LuAl2Ga2N5 (R3m)

This crystal was derived from ScIn2Ga2N5 (R3m; itself made from InN by substitution) by replacing In by Al, then replacing Sc by Lu.

How was it computed?
Our DFT code relaxed the cell in r2SCAN, with our DFT code's soft PAW datasets, plane waves to 500 eV, Gaussian smearing of 0.02 eV. That geometry also served for the hybrid HSE06 (our DFT code). A copy was also relaxed with PBEsol (our DFT code).

Computing times, on virtual CPUs of a shared AMD EPYC server
Method | k-points | One run
r2SCAN (our DFT code) | 8×8×8 | 96 s on 1 CPU
PBEsol (our DFT code) | 8×8×8 | 49 s on 1 CPU
r2SCAN+rVV10 (VASP) | 8×8×8 | not given
MGGAC (VASP) | 8×8×8 | not given
HSE06 (our DFT code) | 5×5×5 | 65 s on 2 CPUs
DD-r2SCANH (our DFT code) | 5×5×5 | 1.7 min on 2 CPUs
One run is the wall time to compute the 10-atom cell from scratch, at fixed geometry with those k-points, plus any analysis of its bands, orbitals and charges, which differs between methods. One run of DD-r2SCANH (our DFT code) leaves out the run for its permittivity.

Where are the atoms?
{"space_group": "R3m (No. 160, hexagonal axes)", "abc_angstrom": [3.216, 3.216, 40.012], "angles": [90, 90, 120], "sites": [["N", "3a", 0, 0, 0.0464], ["N", "3a", 0, 0, 0.4441], ["N", "3a", 0, 0, 0.8573], ["N", "3a", 0, 0, 0.2531], ["N", "3a", 0, 0, 0.6482], ["Lu", "3a", 0, 0, 0.8011], ["Ga", "3a", 0, 0, 0.9976], ["Ga", "3a", 0, 0, 0.3956], ["Al", "3a", 0, 0, 0.2056], ["Al", "3a", 0, 0, 0.601]]}

What is known of its stability?
At 0 K, r2SCAN finds no imaginary vibration at the zone centre, though PBEsol finds it unstable against strain.

What does the calculation predict?
Property | Method and value
Band gap (eV) | r2SCAN gives 2.70, HSE06 gives 3.38, PBEsol gives 2.22
Formation energy (eV/atom) | r2SCAN gives −1.143, PBEsol gives −1.033
Volume per atom (Å³) | r2SCAN gives 11.95, PBEsol gives 11.93
Mean static permittivity | r2SCAN gives 10.0, PBEsol gives 10.6
Harmonic-mean electron mass (m_e) | r2SCAN gives 0.249, PBEsol gives 0.230

In r2SCAN the gap is direct; the valence edge is mainly N p; the conduction edge is mainly N s and Ga s.